Relaxed structures: Mo3ReS8

Biaxial strain was applied to Mo3ReS8 in the (001) plane. Positive strain is tensile. Indices refer to the conventional cell of the ordered crystal (Pm). On the hexagonal axes of the simpler crystal in which Mo and Re aren't told apart, (001) is of the type {0001}. The atoms and the rest of the lattice relaxed, so that the only stress is the imposed one.

Mo3ReS8 (Pm), -0.8% biaxial strain in the (001) plane, relaxed in PBE+D3(BJ) (VASP):
{"group": "Pm", "cell": {"a": 5.419, "b": 3.113, "c": 12.183, "beta": 98.52}, "sites": [["Mo", "1a", 0.5004, 0, 0.5006], ["Mo", "1a", 0.9821, 0, 0.0004], ["Mo", "1b", 0.0002, 0.5, 0.5002], ["Re", "1b", 0.5189, 0.5, 0.0004], ["S", "1a", 0.2901, 0, 0.8737], ["S", "1a", 0.3745, 0, 0.1267], ["S", "1a", 0.7894, 0, 0.3696], ["S", "1a", 0.8774, 0, 0.631], ["S", "1b", 0.2901, 0.5, 0.3696], ["S", "1b", 0.3764, 0.5, 0.6312], ["S", "1b", 0.7891, 0.5, 0.8642], ["S", "1b", 0.8794, 0.5, 0.1364]]}

Mo3ReS8 (Pm), +0.8% biaxial strain in the (001) plane, relaxed in PBE+D3(BJ) (VASP):
{"group": "Pm", "cell": {"a": 5.507, "b": 3.163, "c": 12.058, "beta": 98.74}, "sites": [["Mo", "1a", 0.5005, 0, 0.5006], ["Mo", "1a", 0.9821, 0, 0.0004], ["Mo", "1b", 0.0003, 0.5, 0.5003], ["Re", "1b", 0.5183, 0.5, 0.0003], ["S", "1a", 0.2907, 0, 0.8745], ["S", "1a", 0.3745, 0, 0.1259], ["S", "1a", 0.7897, 0, 0.3697], ["S", "1a", 0.8773, 0, 0.6311], ["S", "1b", 0.2902, 0.5, 0.3696], ["S", "1b", 0.3765, 0.5, 0.6312], ["S", "1b", 0.7892, 0.5, 0.8652], ["S", "1b", 0.8786, 0.5, 0.1354]]}

Mo3ReS8 (Pm), +1.6% biaxial strain in the (001) plane, relaxed in PBE+D3(BJ) (VASP):
{"group": "Pm", "cell": {"a": 5.551, "b": 3.188, "c": 11.993, "beta": 98.87}, "sites": [["Mo", "1a", 0.5004, 0, 0.5005], ["Mo", "1a", 0.9829, 0, 0.0004], ["Mo", "1b", 0.0004, 0.5, 0.5003], ["Re", "1b", 0.5172, 0.5, 0.0003], ["S", "1a", 0.2912, 0, 0.8748], ["S", "1a", 0.3751, 0, 0.1256], ["S", "1a", 0.7897, 0, 0.3697], ["S", "1a", 0.8773, 0, 0.6311], ["S", "1b", 0.29, 0.5, 0.3695], ["S", "1b", 0.3767, 0.5, 0.6312], ["S", "1b", 0.7891, 0.5, 0.866], ["S", "1b", 0.878, 0.5, 0.1346]]}

Mo3ReS8 (Pm), +1.6% biaxial strain in the (001) plane, other dimensions held, relaxed in PBE+D3(BJ) (VASP):
{"group": "Pm", "cell": {"a": 5.551, "b": 3.188, "c": 12.125, "beta": 98.76}, "sites": [["Mo", "1a", 0.5004, 0, 0.5006], ["Mo", "1a", 0.9827, 0, 0.0004], ["Mo", "1b", 0.0004, 0.5, 0.5004], ["Re", "1b", 0.5174, 0.5, 0.0002], ["S", "1a", 0.2916, 0, 0.8761], ["S", "1a", 0.3745, 0, 0.1242], ["S", "1a", 0.7902, 0, 0.371], ["S", "1a", 0.8768, 0, 0.6299], ["S", "1b", 0.2905, 0.5, 0.3709], ["S", "1b", 0.3762, 0.5, 0.6299], ["S", "1b", 0.7896, 0.5, 0.8672], ["S", "1b", 0.8777, 0.5, 0.1333]]}
